Relaxed structures: Zr6CO

In Zr6CO, every Zr atom was replaced by Sn or Hf. Each began in the structure of Zr6CO, and the atoms and the lattice relaxed within its symmetry.

Zr6CO (P312), relaxed in PBEsol (VASP):
{"group": "P312", "cell": {"a": 5.626, "c": 5.264}, "sites": [["C", "1b", 0, 0, 0.5], ["O", "1e", "2/3", "1/3", 0], ["Zr", "6l", 0.3312, 0.0112, 0.7501]]}

Zr6CO (P312), relaxed in PBE (SIESTA):
{"group": "P312", "cell": {"a": 5.695, "c": 5.322}, "sites": [["C", "1b", 0, 0, 0.5], ["O", "1e", "2/3", "1/3", 0], ["Zr", "6l", 0.3302, 0.0102, 0.7491]]}

Sn6CO (P312), unstable to distortion according to a learned potential, relaxed in r2SCAN (VASP):
{"group": "P312", "cell": {"a": 6.016, "c": 5.551}, "sites": [["C", "1b", 0, 0, 0.5], ["O", "1e", "2/3", "1/3", 0], ["Sn", "6l", 0.0137, 0.3335, 0.7594]]}

Sn6CO (P312), unstable to distortion according to a learned potential, relaxed in PBE (SIESTA):
{"group": "P312", "cell": {"a": 6.153, "c": 5.664}, "sites": [["C", "1b", 0, 0, 0.5], ["O", "1e", "2/3", "1/3", 0], ["Sn", "6l", 0.0113, 0.3348, 0.756]]}

Hf6CO (P312), relaxed in r2SCAN (VASP):
{"group": "P312", "cell": {"a": 5.579, "c": 5.211}, "sites": [["C", "1b", 0, 0, 0.5], ["Hf", "6l", 0.3301, 0.0092, 0.7498], ["O", "1e", "2/3", "1/3", 0]]}

Hf6CO (P312), relaxed in PBE (SIESTA):
{"group": "P312", "cell": {"a": 5.609, "c": 5.253}, "sites": [["C", "1b", 0, 0, 0.5], ["Hf", "6l", 0.3294, 0.0073, 0.7489], ["O", "1e", "2/3", "1/3", 0]]}
